Relaxed structures: Zr3Mo3Bi2

Biaxial strain was applied to Zr3Mo3Bi2 in the (0001) plane. Positive strain is tensile. Indices refer to the conventional cell of the ordered crystal (R32). On the cubic axes of the simpler crystal in which Zr and Mo aren't told apart, (0001) is of the type {111}. The atoms and the rest of the lattice relaxed, so that the only stress is the imposed one.

Zr3Mo3Bi2 (R32), -1% biaxial strain in the (0001) plane, relaxed in PBE (VASP):
{"group": "R32", "cell": {"a": 7.585, "c": 9.524}, "sites": [["Bi", "6c", 0, 0, 0.2475], ["Mo", "9e", 0, 0.7574, 0.5], ["Zr", "9d", 0, 0.2536, 0]]}

Zr3Mo3Bi2 (R32), -2% biaxial strain in the (0001) plane, relaxed in PBE (VASP):
{"group": "R32", "cell": {"a": 7.508, "c": 9.64}, "sites": [["Bi", "6c", 0, 0, 0.2458], ["Mo", "9e", 0, 0.761, 0.5], ["Zr", "9d", 0, 0.253, 0]]}

Zr3Mo3Bi2 (R32), -3% biaxial strain in the (0001) plane, relaxed in PBE (VASP):
{"group": "R32", "cell": {"a": 7.432, "c": 9.758}, "sites": [["Bi", "6c", 0, 0, 0.2442], ["Mo", "9e", 0, 0.7638, 0.5], ["Zr", "9d", 0, 0.2524, 0]]}

Zr3Mo3Bi2 (R32), -3% biaxial strain in the (0001) plane, other dimensions held, relaxed in PBE (VASP):
{"group": "R32", "cell": {"a": 7.432, "c": 9.407}, "sites": [["Bi", "6c", 0, 0, 0.2479], ["Mo", "9e", 0, 0.7575, 0.5], ["Zr", "9d", 0, 0.2525, 0]]}
